Crystal record: LaNa3Te3 (R-3)

LaNa3Te3 was built from LaAg3Te3 (R-3) by replacing Ag by Na.

How was it computed?
We optimised the atoms and lattice with plane-wave HSE06 in VASP, keeping the symmetry. For comparison we relaxed it with r2SCAN (VASP) and the machine-learned potential SevenNet-l3i5.

Computing times, on virtual CPUs of a shared AMD EPYC server
Method | k-points | One run
HSE06 (VASP) | 2×2×2 | 4.6 min on 12 CPUs
r2SCAN (VASP) | 4×4×4 | 5.1 min on 4 CPUs
MS2 (VASP) | 4×4×4 | 34 min on 2 CPUs
HSEsol (VASP) | 2×2×2 | 3.6 min on 12 CPUs
SevenNet-l3i5 | n/a | under 1 s on 1 CPU
One run is the wall time to compute the 14-atom cell from scratch, at fixed geometry with those k-points, plus any analysis of its bands, orbitals and charges, which differs between methods. Semilocal runs correct the energies, forces and stresses of HSE06 (VASP) for a coarse k-mesh, and a single run's time leaves them out.

Spin-orbit coupling is left out of the properties listed below, though the crystal holds Te. The HSE06 k-mesh is coarse, which can put its gap about 0.05 eV off.

What does the calculation predict?
Property | HSE06 | r2SCAN | SevenNet-l3i5
Band gap (eV) | 2.91 | 2.57 | n/a
Formation energy (eV/atom) | −1.322 | −1.383 | −1.184
Volume per atom (Å³) | 35.65 | 35.67 | 36.25
Bulk modulus (GPa) | n/a | n/a | 24
Harmonic-mean electron mass (m_e) | n/a | 1.290 | n/a
Harmonic-mean hole mass (m_e) | n/a | 0.73 | n/a

In HSE06 the gap is indirect; the valence edge is mainly Te p.

What is known of its stability?
At 0 K, SevenNet-l3i5 finds no imaginary vibration at the zone centre.

Where are the atoms?
The crystal is trigonal (R-3). Its primitive cell in POSCAR format:
LaNa3Te3
1.0
-7.6485 4.3403 2.5059
-7.6485 0 -5.0117
-7.6485 -4.3403 2.5059
Na Te La
6 6 2
Direct
0.1734 0.6033 0.8726
0.8266 0.3967 0.1274
0.6033 0.8726 0.1734
0.3967 0.1274 0.8266
0.8726 0.1734 0.6033
0.1274 0.8266 0.3967
0.4563 0.7062 0.071
0.5437 0.2938 0.929
0.7062 0.071 0.4563
0.2938 0.929 0.5437
0.071 0.4563 0.7062
0.929 0.5437 0.2938
0.6656 0.6656 0.6656
0.3344 0.3344 0.3344

Na has 4 Te at 3.04 to 3.19 Å; La has 6 Te at 3.24 to 3.29 Å.